Relaxed structures: SnGe4SSe4

Biaxial strain was applied to SnGe4SSe4 in the (001) plane. Positive strain is tensile. Indices refer to the conventional cell of the ordered crystal (C2/m). The atoms and the rest of the lattice relaxed, so that the only stress is the imposed one.

SnGe4SSe4 (C2/m), +0.5% biaxial strain in the (001) plane, relaxed in PBEsol (GPAW):
{"group": "C2/m", "cell": {"a": 13.178, "b": 3.971, "c": 9.679, "beta": 119.48}, "sites": [["Ge", "4i", 0.0963, 0, 0.4054], ["Ge", "4i", 0.1953, 0.5, 0.7872], ["S", "2d", 0, 0.5, 0.5], ["Se", "4i", 0.1095, 0, 0.8959], ["Se", "4i", 0.2011, 0.5, 0.3124], ["Sn", "2b", 0, 0.5, 0]]}

SnGe4SSe4 (C2/m), +1% biaxial strain in the (001) plane, relaxed in PBEsol (GPAW):
{"group": "C2/m", "cell": {"a": 13.244, "b": 3.991, "c": 9.648, "beta": 119.48}, "sites": [["Ge", "4i", 0.0964, 0, 0.4057], ["Ge", "4i", 0.1954, 0.5, 0.7877], ["S", "2d", 0, 0.5, 0.5], ["Se", "4i", 0.1096, 0, 0.8962], ["Se", "4i", 0.2011, 0.5, 0.3123], ["Sn", "2b", 0, 0.5, 0]]}

SnGe4SSe4 (C2/m), +1.5% biaxial strain in the (001) plane, relaxed in PBEsol (GPAW):
{"group": "C2/m", "cell": {"a": 13.309, "b": 4.011, "c": 9.619, "beta": 119.48}, "sites": [["Ge", "4i", 0.0965, 0, 0.4059], ["Ge", "4i", 0.1955, 0.5, 0.7882], ["S", "2d", 0, 0.5, 0.5], ["Se", "4i", 0.1097, 0, 0.8965], ["Se", "4i", 0.2012, 0.5, 0.3122], ["Sn", "2b", 0, 0.5, 0]]}

SnGe4SSe4 (C2/m), +1.5% biaxial strain in the (001) plane, other dimensions held, relaxed in PBEsol (GPAW):
{"group": "C2/m", "cell": {"a": 13.309, "b": 4.011, "c": 9.745, "beta": 119.86}, "sites": [["Ge", "4i", 0.0971, 0, 0.4058], ["Ge", "4i", 0.1943, 0.5, 0.7875], ["S", "2d", 0, 0.5, 0.5], ["Se", "4i", 0.1094, 0, 0.896], ["Se", "4i", 0.2012, 0.5, 0.3122], ["Sn", "2b", 0, 0.5, 0]]}
